Relaxed structures: AsS

Hydrostatic pressure was applied to AsS. The atoms and the lattice relaxed at each pressure.

AsS (C2/c), unstable to distortion according to a learned potential, relaxed in HSE06+D3 (VASP):
{"group": "C2/c", "cell": {"a": 10.344, "b": 9.1, "c": 9.409, "beta": 103.0}, "sites": [["As", "8f", 0.0112, 0.2045, 0.9357], ["As", "8f", 0.1583, 0.4049, 0.8592], ["S", "4e", 0, 0.0501, 0.75], ["S", "4e", 0, 0.4403, 0.25], ["S", "8f", 0.1868, 0.3053, 0.653]]}

AsS (C2/c), unstable to distortion according to a learned potential, relaxed in rev-vdW-DF2 (VASP):
{"group": "C2/c", "cell": {"a": 10.033, "b": 8.715, "c": 9.218, "beta": 103.67}, "sites": [["As", "8f", 0.016, 0.2072, 0.9456], ["As", "8f", 0.1693, 0.4223, 0.8637], ["S", "4e", 0, 0.0437, 0.75], ["S", "4e", 0, 0.414, 0.25], ["S", "8f", 0.1932, 0.3162, 0.6467]]}

AsS (C2/c), at 1.5 GPa, relaxed in HSE06+D3 (VASP):
{"group": "C2/c", "cell": {"a": 9.857, "b": 8.744, "c": 8.996, "beta": 103.46}, "sites": [["As", "8f", 0.0115, 0.2018, 0.9443], ["As", "8f", 0.166, 0.4096, 0.8672], ["S", "4e", 0, 0.0414, 0.75], ["S", "4e", 0, 0.4294, 0.25], ["S", "8f", 0.1964, 0.3068, 0.6521]]}

AsS (C2/c), at 1.5 GPa, relaxed in rev-vdW-DF2 (VASP):
{"group": "C2/c", "cell": {"a": 9.753, "b": 8.546, "c": 8.941, "beta": 103.98}, "sites": [["As", "8f", 0.0161, 0.2052, 0.952], ["As", "8f", 0.1739, 0.4238, 0.8704], ["S", "4e", 0, 0.0385, 0.75], ["S", "4e", 0, 0.4096, 0.25], ["S", "8f", 0.1992, 0.3163, 0.6469]]}

AsS (C2/c), at 1.5 GPa, relaxed in r2SCAN+D3(BJ) (VASP):
{"group": "C2/c", "cell": {"a": 9.676, "b": 8.944, "c": 8.723, "beta": 103.22}, "sites": [["As", "8f", 0.0057, 0.2031, 0.9504], ["As", "8f", 0.1678, 0.4088, 0.8761], ["S", "4e", 0, 0.0457, 0.75], ["S", "4e", 0, 0.4334, 0.25], ["S", "8f", 0.205, 0.3066, 0.6565]]}

AsS (C2/c), at 3 GPa, relaxed in HSE06+D3 (VASP):
{"group": "C2/c", "cell": {"a": 9.589, "b": 8.621, "c": 8.742, "beta": 103.56}, "sites": [["As", "8f", 0.0109, 0.2013, 0.9498], ["As", "8f", 0.1699, 0.4115, 0.8725], ["S", "4e", 0, 0.0388, 0.75], ["S", "4e", 0, 0.4255, 0.25], ["S", "8f", 0.2023, 0.3077, 0.652]]}

AsS (C2/c), at 3 GPa, relaxed in rev-vdW-DF2 (VASP):
{"group": "C2/c", "cell": {"a": 9.579, "b": 8.424, "c": 8.784, "beta": 104.15}, "sites": [["As", "8f", 0.0169, 0.2047, 0.9559], ["As", "8f", 0.177, 0.4257, 0.8743], ["S", "4e", 0, 0.0358, 0.75], ["S", "4e", 0, 0.4057, 0.25], ["S", "8f", 0.2024, 0.3174, 0.6465]]}

AsS (C2/c), at 6 GPa, relaxed in HSE06+D3 (VASP):
{"group": "C2/c", "cell": {"a": 9.304, "b": 8.401, "c": 8.498, "beta": 103.72}, "sites": [["As", "8f", 0.0119, 0.2009, 0.9556], ["As", "8f", 0.1749, 0.4155, 0.8779], ["S", "4e", 0, 0.0344, 0.75], ["S", "4e", 0, 0.418, 0.25], ["S", "8f", 0.2075, 0.3099, 0.6509]]}

AsS (C2/c), at 6 GPa, relaxed in rev-vdW-DF2 (VASP):
{"group": "C2/c", "cell": {"a": 9.344, "b": 8.261, "c": 8.569, "beta": 104.29}, "sites": [["As", "8f", 0.0177, 0.2041, 0.9613], ["As", "8f", 0.181, 0.4283, 0.8802], ["S", "4e", 0, 0.0322, 0.75], ["S", "4e", 0, 0.4009, 0.25], ["S", "8f", 0.2066, 0.3188, 0.6462]]}

AsS (C2/c), at 6 GPa, relaxed in r2SCAN+D3(BJ) (VASP):
{"group": "C2/c", "cell": {"a": 9.294, "b": 8.481, "c": 8.451, "beta": 103.87}, "sites": [["As", "8f", 0.0113, 0.2022, 0.9578], ["As", "8f", 0.176, 0.4172, 0.8809], ["S", "4e", 0, 0.0367, 0.75], ["S", "4e", 0, 0.4175, 0.25], ["S", "8f", 0.2091, 0.311, 0.6524]]}
